Relaxed structures: Pd6SnTe2

In Pd6SnTe2, one Te atom in 6 was replaced by P or I. All runs used one cell of 27 atoms, in which the atoms and the lattice relaxed.

Pd6SnTe2 (P-62m), relaxed in PBEsol (our DFT code):
{"group": "P-62m", "cell": {"a": 7.464, "c": 3.204}, "sites": [["Pd", "3f", 0, 0.6319, 0], ["Pd", "3g", 0, 0.2936, 0.5], ["Sn", "1a", 0, 0, 0], ["Te", "2d", "1/3", "2/3", 0.5]]}

P substituting for Te in Pd6SnTe2 (P-62m), 1 in 6, relaxed in PBEsol (our DFT code):
{"group": "P-6", "cell": {"a": 6.799, "c": 11.671}, "sites": [["P", "1a", 0, 0, 0], ["Pd", "3j", 0.3816, 0.3088, 0], ["Pd", "3k", 0.0995, 0.3849, 0.5], ["Pd", "6l", 0.053, 0.2828, 0.1598], ["Pd", "6l", 0.4143, 0.3322, 0.329], ["Sn", "1f", "2/3", "1/3", 0.5], ["Sn", "2i", "2/3", "1/3", 0.1589], ["Te", "1c", "1/3", "2/3", 0], ["Te", "2g", 0, 0, 0.3504], ["Te", "2h", "1/3", "2/3", 0.3123]]}

P substituting for Te in Pd6SnTe2 (P-62m), 1 in 6, relaxed in r2SCAN (VASP):
{"group": "P-6", "cell": {"a": 6.865, "c": 11.835}, "sites": [["P", "1a", 0, 0, 0], ["Pd", "3j", 0.383, 0.3103, 0], ["Pd", "3k", 0.0938, 0.3804, 0.5], ["Pd", "6l", 0.0512, 0.283, 0.1583], ["Pd", "6l", 0.4155, 0.3318, 0.3288], ["Sn", "1f", "2/3", "1/3", 0.5], ["Sn", "2i", "2/3", "1/3", 0.1589], ["Te", "1c", "1/3", "2/3", 0], ["Te", "2g", 0, 0, 0.3449], ["Te", "2h", "1/3", "2/3", 0.3186]]}

I substituting for Te in Pd6SnTe2 (P-62m), 1 in 6, relaxed in PBEsol (our DFT code):
{"group": "P-6", "cell": {"a": 6.856, "c": 11.907}, "sites": [["I", "1a", 0, 0, 0], ["Pd", "3j", 0.4273, 0.3464, 0], ["Pd", "3k", 0.0442, 0.2799, 0.5], ["Pd", "6l", 0.0958, 0.3892, 0.1788], ["Pd", "6l", 0.411, 0.3301, 0.3362], ["Sn", "1f", "2/3", "1/3", 0.5], ["Sn", "2i", "2/3", "1/3", 0.1692], ["Te", "1c", "1/3", "2/3", 0], ["Te", "2g", 0, 0, 0.3139], ["Te", "2h", "1/3", "2/3", 0.3565]]}

I substituting for Te in Pd6SnTe2 (P-62m), 1 in 6, relaxed in r2SCAN (VASP):
{"group": "P-6", "cell": {"a": 6.93, "c": 12.119}, "sites": [["I", "1a", 0, 0, 0], ["Pd", "3j", 0.4326, 0.35, 0], ["Pd", "3k", 0.0418, 0.2833, 0.5], ["Pd", "6l", 0.0927, 0.395, 0.1799], ["Pd", "6l", 0.4121, 0.3289, 0.3367], ["Sn", "1f", "2/3", "1/3", 0.5], ["Sn", "2i", "2/3", "1/3", 0.1695], ["Te", "1c", "1/3", "2/3", 0], ["Te", "2g", 0, 0, 0.319], ["Te", "2h", "1/3", "2/3", 0.3536]]}
